Hf2TaPdSi4 (Pmm2)

Hf2TaPdSi4 was built from Hf2TiNiSi4 (Pmm2; itself made from TiSi by substitution) by replacing Ti by Ta, then replacing Ni by Pd.

r2SCAN: meta-GGA DFT (VASP), gave the structure
PBEsol: plane-wave DFT (VASP), relaxed for itself
MACE-MPA-0: machine-learned potential, relaxed for itself

Computing times, on virtual CPUs of a shared Intel Xeon server
Method | k-points | One run
r2SCAN (VASP) | 10×5×8 | not given
r2SCAN (GPAW) | 10×5×8 | 4.2 min on 8 CPUs
PBEsol (VASP) | 10×5×8 | not given
r2SCAN-L (VASP) | 10×5×8 | not given
MACE-MPA-0 | n/a | under 1 s on 1 CPU
One run is the wall time to compute the 8-atom cell from scratch, at fixed geometry with those k-points, plus any analysis of its bands, orbitals and charges, which differs between methods.

A machine-learned potential finds that this structure, once disturbed, distorts and gains at least 158 meV per atom. The density of states is a broadened average over interpolated bands, and can be 20% or more from the value at the Fermi level itself.

The crystal is orthorhombic (Pmm2). Its primitive cell in JSON:
{"lattice_angstrom": [[3.8492, 0.0, 0.0], [0.0, 6.9174, 0.0], [0.0, 0.0, 4.8465]], "species": ["Si", "Si", "Si", "Si", "Ta", "Pd", "Hf", "Hf"], "fractional": [[0.0, 0.7382, 0.6104], [0.0, 0.2618, 0.6104], [0.5, 0.2763, 0.0047], [0.5, 0.7237, 0.0047], [0.5, 0.5, 0.4778], [0.0, 0.5, 0.0124], [0.5, 0.0, 0.5914], [0.0, 0.0, 0.0941]]}

Method | Formation energy (eV/atom) | Volume per atom (Å³) | Density of states at E_F (states/eV per atom)
r2SCAN | −0.332 | 16.13 | 0.52
PBEsol | −0.435 | 15.85 | 0.54
MACE-MPA-0 | −0.341 | 16.21 | n/a

It has no band gap in r2SCAN, and the states at the Fermi level are mainly Ta d and Hf d.

At 0 K, MACE-MPA-0 finds it unstable against strain.